Crystal record: ZrCrIr6 (P4/mmm)

ZrCrIr6 was derived from VCrIr6 (P4/mmm) by replacing V by Ta, then replacing Ta by Zr.

r2SCAN: meta-GGA DFT (VASP), gave the structure
PBEsol: plane-wave DFT (VASP), relaxed for itself
MACE-MPA-0: machine-learned potential, relaxed for itself

Computing times, on virtual CPUs of a shared Intel Xeon server
Method | k-points | One run
r2SCAN (VASP) | 7×7×10 | not given
r2SCAN (GPAW) | 7×7×10 | 6.4 min on 8 CPUs
PBEsol (VASP) | 7×7×10 | not given
r2SCAN+SOC (VASP) | 7×7×10 | not given
MS0 (VASP) | 7×7×10 | not given
MACE-MPA-0 | n/a | under 1 s on 1 CPU
PBEsol+DMFT (w2dynamics) | 10×8×8 | not given
One run is the wall time to compute the 8-atom cell from scratch, at fixed geometry with those k-points, plus any analysis of its bands, orbitals and charges, which differs between methods. DMFT's k-points and times are for primitive cells, which can have fewer atoms, and one run covers its bands and all the iterations of its loop.

r2SCAN tends to overstate a metal's moments. The density of states is a broadened average over interpolated bands, and can be 20% or more from the value at the Fermi level itself. Bulk ZrCrIr6 was computed with parallel spins. At its relaxed geometry under PBEsol, one antiparallel start ends within 15 meV per magnetic atom, so the true order is left open. That test may not hold for r2SCAN, which finds much larger moments.

Formation energy (eV/atom): r2SCAN gives −0.480, PBEsol gives −0.442, MACE-MPA-0 gives −0.440
Spin moment per atom (μB): r2SCAN gives 0.16, PBEsol gives 0.07
Volume per atom (Å³): r2SCAN gives 14.75, PBEsol gives 14.39, MACE-MPA-0 gives 15.04
Bulk modulus (GPa): MACE-MPA-0 gives 295
Density of states at E_F (states/eV per atom): r2SCAN gives 0.73, PBEsol gives 0.68

It has no band gap in r2SCAN, and the states at the Fermi level are mainly Ir d. Dynamical mean-field theory (PBEsol+DMFT in w2dynamics; U = 4.5 eV and J = 0.7 eV on Cr d) describes the paramagnet at 600 K. Such results depend on U and J. The paramagnet is a Fermi liquid. It has a mass enhancement of 1.3 and unscreened d moments of up to 0.9 μB.

At 0 K, MACE-MPA-0 finds no imaginary vibration in a supercell of 64 atoms.

The crystal is tetragonal (P4/mmm). Its primitive cell in POSCAR format:
ZrCrIr6
1.0
5.5231 0 0
0 5.5231 0
0 0 3.8687
Zr Cr Ir
1 1 6
Direct
0 0 0
0.5 0.5 0
0 0.5 0
0.5 0 0
0.261 0.261 0.5
0.739 0.739 0.5
0.739 0.261 0.5
0.261 0.739 0.5